Relaxed structures: Ru5Rh2

In Ru5Rh2, one Rh atom in 10 was replaced by Ir or Au. All runs used one cell of 35 atoms, in which the atoms and the lattice relaxed.

Ir substituting for Rh in Ru5Rh2 (C2/m), 1 in 10, relaxed in r2SCAN:
35
Lattice="4.441 -6.6918 -0.0018 -4.441 -6.6918 0.0018 0.8106 0 -8.009" pbc="T T T"
Ru 0.81 -10.7 -8.003
Ru 0.81 -2.683 -8.003
Ru -1.223 -9.369 -6.889
Ru 3.214 -8.026 -6.889
Ru -1.237 -6.692 -6.891
Ru 3.214 -5.357 -6.889
Ru -1.223 -4.014 -6.889
Ru 1.205 -9.374 -5.75
Ru 1.205 -4.009 -5.75
Ru 1.207 -12.049 -5.742
Ru 1.217 -6.692 -5.739
Ru 1.207 -1.335 -5.742
Rh -0.796 -10.705 -4.587
Rh -0.794 -8.029 -4.587
Ir 3.648 -6.692 -4.589
Rh -0.794 -5.355 -4.587
Rh -0.796 -2.678 -4.587
Rh 1.608 -10.703 -3.42
Rh 1.606 -8.029 -3.423
Rh -2.833 -6.692 -3.419
Rh 1.606 -5.355 -3.423
Rh 1.608 -2.68 -3.42
Ru -0.401 -12.049 -2.268
Ru -0.403 -9.37 -2.264
Ru -0.396 -6.692 -2.26
Ru -0.403 -4.014 -2.264
Ru -0.401 -1.335 -2.268
Ru 2.04 -9.372 -1.124
Ru -2.402 -8.03 -1.119
Ru 2.035 -6.692 -1.116
Ru -2.402 -5.353 -1.119
Ru 2.04 -4.012 -1.124
Ru 0.001 -8.032 0.001
Ru -4.436 -6.692 -0.005
Ru 0.001 -5.351 0.001

Ir substituting for Rh in Ru5Rh2 (C2/m), 1 in 10, relaxed in PBEsol:
35
Lattice="4.4212 -6.6605 -0.0022 -4.4212 -6.6605 0.0022 0.8078 0 -7.9734" pbc="T T T"
Ru 0.807 -10.651 -7.969
Ru 0.807 -2.67 -7.969
Ru -1.216 -9.325 -6.855
Ru 3.202 -7.99 -6.856
Ru -1.228 -6.66 -6.856
Ru 3.202 -5.331 -6.856
Ru -1.216 -3.996 -6.855
Ru 1.203 -11.991 -5.714
Ru 1.2 -9.33 -5.721
Ru 1.209 -6.66 -5.713
Ru 1.2 -3.991 -5.721
Ru 1.203 -1.33 -5.714
Rh -0.793 -10.655 -4.566
Rh -0.792 -7.991 -4.566
Ir 3.63 -6.66 -4.568
Rh -0.792 -5.33 -4.566
Rh -0.793 -2.666 -4.566
Rh 1.602 -10.654 -3.406
Rh 1.6 -7.992 -3.409
Rh -2.819 -6.66 -3.404
Rh 1.6 -5.329 -3.409
Rh 1.602 -2.667 -3.406
Ru -0.398 -11.992 -2.259
Ru -0.4 -9.326 -2.257
Ru -0.394 -6.66 -2.253
Ru -0.4 -3.995 -2.257
Ru -0.398 -1.329 -2.259
Ru 2.029 -9.328 -1.122
Ru -2.393 -7.993 -1.117
Ru 2.025 -6.66 -1.116
Ru -2.393 -5.328 -1.117
Ru 2.029 -3.993 -1.122
Ru 0.001 -7.994 0
Ru -4.417 -6.66 -0.003
Ru 0.001 -5.327 0

Au substituting for Rh in Ru5Rh2 (C2/m), 1 in 10, relaxed in r2SCAN:
35
Lattice="4.4503 -6.7055 -0.0003 -4.4503 -6.7055 0.0003 0.8097 0 -8.0269" pbc="T T T"
Ru 5.246 -6.705 -8.012
Ru -1.244 -9.385 -6.902
Ru 3.21 -8.08 -6.944
Ru -1.217 -6.705 -6.9
Ru 3.21 -5.331 -6.944
Ru -1.244 -4.026 -6.902
Ru 1.251 -12.033 -5.786
Ru 1.226 -9.375 -5.752
Ru 1.157 -6.705 -5.79
Ru 1.226 -4.036 -5.752
Ru 1.251 -1.378 -5.786
Rh -0.799 -10.697 -4.595
Rh -0.798 -8.048 -4.599
Au 3.642 -6.705 -4.592
Rh -0.798 -5.363 -4.599
Rh -0.799 -2.714 -4.595
Rh 1.6 -10.736 -3.429
Rh 1.581 -8.067 -3.41
Rh -2.813 -6.705 -3.411
Rh 1.581 -5.344 -3.41
Rh 1.6 -2.675 -3.429
Ru -0.403 -9.381 -2.274
Ru -0.408 -6.705 -2.27
Ru -0.403 -4.03 -2.274
Ru -0.39 -12.04 -2.225
Ru -0.39 -1.371 -2.225
Ru 2.044 -9.384 -1.115
Ru -2.41 -8.049 -1.121
Ru 2.048 -6.705 -1.125
Ru -2.41 -5.362 -1.121
Ru 2.044 -4.027 -1.115
Ru 0.003 -10.746 -0.01
Ru 0.003 -8.042 -0.003
Ru 0.003 -5.369 -0.003
Ru 0.003 -2.665 -0.01

Au substituting for Rh in Ru5Rh2 (C2/m), 1 in 10, relaxed in PBEsol:
35
Lattice="4.4296 -6.673 -0.0009 -4.4296 -6.673 0.0009 0.8071 0 -7.9892" pbc="T T T"
Ru 5.226 -6.673 -7.977
Ru -1.233 -9.34 -6.866
Ru 3.197 -8.037 -6.906
Ru -1.211 -6.673 -6.865
Ru 3.197 -5.309 -6.906
Ru -1.233 -4.006 -6.866
Ru 1.242 -11.978 -5.754
Ru 1.159 -6.673 -5.757
Ru 1.242 -1.368 -5.754
Ru 1.218 -9.331 -5.724
Ru 1.218 -4.015 -5.724
Rh -0.795 -10.647 -4.573
Rh -0.795 -8.009 -4.576
Au 3.626 -6.673 -4.57
Rh -0.795 -5.337 -4.576
Rh -0.795 -2.699 -4.573
Rh 1.595 -10.683 -3.414
Rh 1.577 -8.026 -3.396
Rh -2.8 -6.673 -3.396
Rh 1.577 -5.32 -3.396
Rh 1.595 -2.663 -3.414
Ru -0.399 -9.336 -2.265
Ru -0.405 -6.673 -2.263
Ru -0.399 -4.01 -2.265
Ru -0.389 -11.984 -2.22
Ru -0.389 -1.362 -2.22
Ru 2.033 -9.339 -1.114
Ru -2.4 -8.01 -1.119
Ru 2.036 -6.673 -1.124
Ru -2.4 -5.336 -1.119
Ru 2.033 -4.007 -1.114
Ru 0.003 -10.69 -0.009
Ru 0.001 -8.004 -0.002
Ru 0.001 -5.341 -0.002
Ru 0.003 -2.656 -0.009
